La6TiNbBi10 (P-31m)

La6TiNbBi10 was modelled from La3TiBi5 (P63/mcm) by replacing 50% of the Ti by Nb in an ordered pattern.

Structure relaxed by r2SCAN in the program VASP. Also run on that structure: vdW-DF2 (VASP). Relaxed separately: PBEsol (Quantum ESPRESSO) and the machine-learned potential PET-OMat-S.

Computing times, on virtual CPUs of a shared Intel Xeon server
Method | k-points | One run
r2SCAN (VASP) | 4×4×5 | not given
PBEsol (Quantum ESPRESSO) | 4×4×5 | 9.5 min on 16 CPUs
vdW-DF2 (VASP) | 4×4×5 | not given
PET-OMat-S | n/a | under 1 s on 1 CPU
One run is the wall time to compute the 18-atom cell from scratch, at fixed geometry with those k-points, plus any analysis of its bands, orbitals and charges, which differs between methods.

vdW-DF2 is the second nonlocal van der Waals functional, made for molecules. The density of states is a broadened average over interpolated bands, and can be 20% or more from the value at the Fermi level itself.

Trigonal, P-31m (No. 162), with a = 9.835 Å, c = 6.453 Å
Nb 1a (0, 0, 0)
Ti 1b (0, 0, 1/2)
La 6k (0, 0.3805, 0.250)
Bi 2c (1/3, 2/3, 0), 2d (1/3, 2/3, 1/2), 6k (0, 0.7473, 0.251)

At 0 K, PET-OMat-S finds no imaginary vibration in a supercell of 36 atoms.

Formation energy (eV/atom): r2SCAN gives −0.886, PBEsol gives −0.786, PET-OMat-S gives −0.728
Volume per atom (Å³): r2SCAN gives 30.03, PBEsol gives 28.63, PET-OMat-S gives 30.22
Bulk modulus (GPa): PET-OMat-S gives 53
Density of states within 0.4 eV of E_F (states/eV per atom): r2SCAN gives 0.50, PBEsol gives 0.57, vdW-DF2 gives 0.61

It has no band gap in r2SCAN. r2SCAN in the program GPAW has no result, as it didn't converge within the allowed steps.